Relaxed structures: In8P3As5

Biaxial strain was applied to In8P3As5 in the (001) plane. Positive strain is tensile. Indices refer to the conventional cell of the ordered crystal (Pm). On the cubic axes of the simpler crystal in which P and As aren't told apart, (001) is of the type {111}. The atoms and the rest of the lattice relaxed, so that the only stress is the imposed one.

In8P3As5 (Pm), -2% biaxial strain in the (001) plane, relaxed in r2SCAN (VASP):
{"group": "Pm", "cell": {"a": 7.237, "b": 4.18, "c": 14.301, "beta": 99.74}, "sites": [["As", "1a", 0.5011, 0, 0.5001], ["As", "1a", 0.9968, 0, 0.9962], ["As", "1b", 0.2489, 0.5, 0.2485], ["As", "1b", 0.5009, 0.5, 0.9971], ["As", "1b", 0.9987, 0.5, 0.4995], ["In", "1a", 0.1893, 0, 0.5673], ["In", "1a", 0.4438, 0, 0.3134], ["In", "1a", 0.6888, 0, 0.0674], ["In", "1a", 0.9361, 0, 0.8094], ["In", "1b", 0.1878, 0.5, 0.0623], ["In", "1b", 0.4368, 0.5, 0.8098], ["In", "1b", 0.6896, 0.5, 0.5688], ["In", "1b", 0.9316, 0.5, 0.3125], ["P", "1a", 0.2497, 0, 0.7491], ["P", "1a", 0.7503, 0, 0.2492], ["P", "1b", 0.7497, 0.5, 0.7495]]}

In8P3As5 (Pm), -2% biaxial strain in the (001) plane, relaxed in PBEsol (VASP):
{"group": "Pm", "cell": {"a": 7.214, "b": 4.166, "c": 14.277, "beta": 99.75}, "sites": [["As", "1a", 0.5008, 0, 0.4999], ["As", "1a", 0.9963, 0, 0.9958], ["As", "1b", 0.2487, 0.5, 0.2483], ["As", "1b", 0.501, 0.5, 0.9967], ["As", "1b", 0.9984, 0.5, 0.4993], ["In", "1a", 0.1893, 0, 0.5678], ["In", "1a", 0.4443, 0, 0.3134], ["In", "1a", 0.6888, 0, 0.0679], ["In", "1a", 0.9363, 0, 0.8092], ["In", "1b", 0.1881, 0.5, 0.0624], ["In", "1b", 0.437, 0.5, 0.8096], ["In", "1b", 0.6896, 0.5, 0.5693], ["In", "1b", 0.9314, 0.5, 0.3126], ["P", "1a", 0.2498, 0, 0.7491], ["P", "1a", 0.7504, 0, 0.2491], ["P", "1b", 0.7499, 0.5, 0.7495]]}

In8P3As5 (Pm), -1% biaxial strain in the (001) plane, relaxed in r2SCAN (VASP):
{"group": "Pm", "cell": {"a": 7.31, "b": 4.223, "c": 14.224, "beta": 99.9}, "sites": [["As", "1a", 0.5012, 0, 0.5009], ["As", "1a", 0.9971, 0, 0.997], ["As", "1b", 0.2492, 0.5, 0.2491], ["As", "1b", 0.5011, 0.5, 0.9977], ["As", "1b", 0.999, 0.5, 0.5001], ["In", "1a", 0.1889, 0, 0.5668], ["In", "1a", 0.4435, 0, 0.3128], ["In", "1a", 0.6885, 0, 0.0667], ["In", "1a", 0.9359, 0, 0.8088], ["In", "1b", 0.1877, 0.5, 0.0616], ["In", "1b", 0.4369, 0.5, 0.8091], ["In", "1b", 0.6894, 0.5, 0.568], ["In", "1b", 0.9314, 0.5, 0.3117], ["P", "1a", 0.2499, 0, 0.7498], ["P", "1a", 0.7504, 0, 0.2498], ["P", "1b", 0.7501, 0.5, 0.7501]]}

In8P3As5 (Pm), -1% biaxial strain in the (001) plane, relaxed in PBEsol (VASP):
{"group": "Pm", "cell": {"a": 7.288, "b": 4.209, "c": 14.191, "beta": 99.9}, "sites": [["As", "1a", 0.5011, 0, 0.5008], ["As", "1a", 0.9968, 0, 0.9967], ["As", "1b", 0.249, 0.5, 0.249], ["As", "1b", 0.5012, 0.5, 0.9974], ["As", "1b", 0.9989, 0.5, 0.5], ["In", "1a", 0.1891, 0, 0.5672], ["In", "1a", 0.4439, 0, 0.3128], ["In", "1a", 0.6886, 0, 0.0671], ["In", "1a", 0.9358, 0, 0.8086], ["In", "1b", 0.188, 0.5, 0.0617], ["In", "1b", 0.4367, 0.5, 0.8088], ["In", "1b", 0.6896, 0.5, 0.5685], ["In", "1b", 0.9311, 0.5, 0.3118], ["P", "1a", 0.2498, 0, 0.7498], ["P", "1a", 0.7504, 0, 0.2498], ["P", "1b", 0.75, 0.5, 0.7501]]}

In8P3As5 (Pm), +1% biaxial strain in the (001) plane, relaxed in r2SCAN (VASP):
{"group": "Pm", "cell": {"a": 7.458, "b": 4.308, "c": 14.072, "beta": 100.2}, "sites": [["As", "1a", 0.5017, 0, 0.5022], ["As", "1a", 0.998, 0, 0.9984], ["As", "1b", 0.2498, 0.5, 0.2507], ["As", "1b", 0.5011, 0.5, 0.9991], ["As", "1b", 0.9994, 0.5, 0.5014], ["In", "1a", 0.1885, 0, 0.5653], ["In", "1a", 0.4433, 0, 0.3115], ["In", "1a", 0.688, 0, 0.0651], ["In", "1a", 0.9356, 0, 0.8077], ["In", "1b", 0.1873, 0.5, 0.0606], ["In", "1b", 0.4364, 0.5, 0.8079], ["In", "1b", 0.6889, 0.5, 0.5668], ["In", "1b", 0.9307, 0.5, 0.3105], ["P", "1a", 0.2502, 0, 0.7508], ["P", "1a", 0.7506, 0, 0.2508], ["P", "1b", 0.7505, 0.5, 0.7513]]}

In8P3As5 (Pm), +1% biaxial strain in the (001) plane, relaxed in PBEsol (VASP):
{"group": "Pm", "cell": {"a": 7.435, "b": 4.294, "c": 14.014, "beta": 100.23}, "sites": [["As", "1a", 0.502, 0, 0.5024], ["As", "1a", 0.9979, 0, 0.9984], ["As", "1b", 0.2498, 0.5, 0.2509], ["As", "1b", 0.5012, 0.5, 0.999], ["As", "1b", 0.9996, 0.5, 0.5016], ["In", "1a", 0.1888, 0, 0.5654], ["In", "1a", 0.4438, 0, 0.3113], ["In", "1a", 0.6881, 0, 0.0651], ["In", "1a", 0.9351, 0, 0.8073], ["In", "1b", 0.1874, 0.5, 0.0604], ["In", "1b", 0.4358, 0.5, 0.8075], ["In", "1b", 0.6893, 0.5, 0.5669], ["In", "1b", 0.9304, 0.5, 0.3103], ["P", "1a", 0.2498, 0, 0.751], ["P", "1a", 0.7508, 0, 0.2509], ["P", "1b", 0.7502, 0.5, 0.7516]]}

In8P3As5 (Pm), +2% biaxial strain in the (001) plane, relaxed in r2SCAN (VASP):
{"group": "Pm", "cell": {"a": 7.532, "b": 4.351, "c": 13.999, "beta": 100.36}, "sites": [["As", "1a", 0.502, 0, 0.5028], ["As", "1a", 0.9984, 0, 0.9991], ["As", "1b", 0.2501, 0.5, 0.2515], ["As", "1b", 0.5011, 0.5, 0.9997], ["As", "1b", 0.9996, 0.5, 0.5021], ["In", "1a", 0.1883, 0, 0.5646], ["In", "1a", 0.4433, 0, 0.3108], ["In", "1a", 0.6878, 0, 0.0643], ["In", "1a", 0.9354, 0, 0.8072], ["In", "1b", 0.1871, 0.5, 0.0601], ["In", "1b", 0.4361, 0.5, 0.8074], ["In", "1b", 0.6887, 0.5, 0.5661], ["In", "1b", 0.9305, 0.5, 0.3099], ["P", "1a", 0.2503, 0, 0.7512], ["P", "1a", 0.7508, 0, 0.2512], ["P", "1b", 0.7506, 0.5, 0.7519]]}

In8P3As5 (Pm), +2% biaxial strain in the (001) plane, relaxed in PBEsol (VASP):
{"group": "Pm", "cell": {"a": 7.509, "b": 4.336, "c": 13.937, "beta": 100.38}, "sites": [["As", "1a", 0.5022, 0, 0.5031], ["As", "1a", 0.9984, 0, 0.9992], ["As", "1b", 0.2502, 0.5, 0.2517], ["As", "1b", 0.5012, 0.5, 0.9997], ["As", "1b", 0.9996, 0.5, 0.5022], ["In", "1a", 0.1884, 0, 0.5646], ["In", "1a", 0.4438, 0, 0.3107], ["In", "1a", 0.6878, 0, 0.0643], ["In", "1a", 0.9351, 0, 0.8068], ["In", "1b", 0.1872, 0.5, 0.06], ["In", "1b", 0.4357, 0.5, 0.8069], ["In", "1b", 0.6888, 0.5, 0.5663], ["In", "1b", 0.9302, 0.5, 0.3098], ["P", "1a", 0.2501, 0, 0.7514], ["P", "1a", 0.751, 0, 0.2513], ["P", "1b", 0.7505, 0.5, 0.7522]]}

In8P3As5 (Pm), +2% biaxial strain in the (001) plane, other dimensions held, relaxed in r2SCAN (VASP):
{"group": "Pm", "cell": {"a": 7.532, "b": 4.351, "c": 14.157, "beta": 100.26}, "sites": [["As", "1a", 0.5019, 0, 0.5024], ["As", "1a", 0.9982, 0, 0.9986], ["As", "1b", 0.2499, 0.5, 0.2508], ["As", "1b", 0.501, 0.5, 0.9993], ["As", "1b", 0.9995, 0.5, 0.5016], ["In", "1a", 0.1885, 0, 0.5651], ["In", "1a", 0.4434, 0, 0.3114], ["In", "1a", 0.6879, 0, 0.0649], ["In", "1a", 0.9355, 0, 0.8077], ["In", "1b", 0.1872, 0.5, 0.0605], ["In", "1b", 0.4363, 0.5, 0.8078], ["In", "1b", 0.6889, 0.5, 0.5666], ["In", "1b", 0.9308, 0.5, 0.3104], ["P", "1a", 0.2501, 0, 0.7507], ["P", "1a", 0.7505, 0, 0.2508], ["P", "1b", 0.7504, 0.5, 0.7512]]}

In8P3As5 (Pm), +2% biaxial strain in the (001) plane, other dimensions held, relaxed in PBEsol (VASP):
{"group": "Pm", "cell": {"a": 7.509, "b": 4.336, "c": 14.119, "beta": 100.26}, "sites": [["As", "1a", 0.502, 0, 0.5025], ["As", "1a", 0.998, 0, 0.9986], ["As", "1b", 0.2499, 0.5, 0.251], ["As", "1b", 0.501, 0.5, 0.9992], ["As", "1b", 0.9995, 0.5, 0.5017], ["In", "1a", 0.1886, 0, 0.5652], ["In", "1a", 0.4438, 0, 0.3112], ["In", "1a", 0.6879, 0, 0.065], ["In", "1a", 0.9353, 0, 0.8074], ["In", "1b", 0.1872, 0.5, 0.0604], ["In", "1b", 0.4361, 0.5, 0.8075], ["In", "1b", 0.6891, 0.5, 0.5668], ["In", "1b", 0.9305, 0.5, 0.3103], ["P", "1a", 0.25, 0, 0.7508], ["P", "1a", 0.7507, 0, 0.2509], ["P", "1b", 0.7503, 0.5, 0.7514]]}
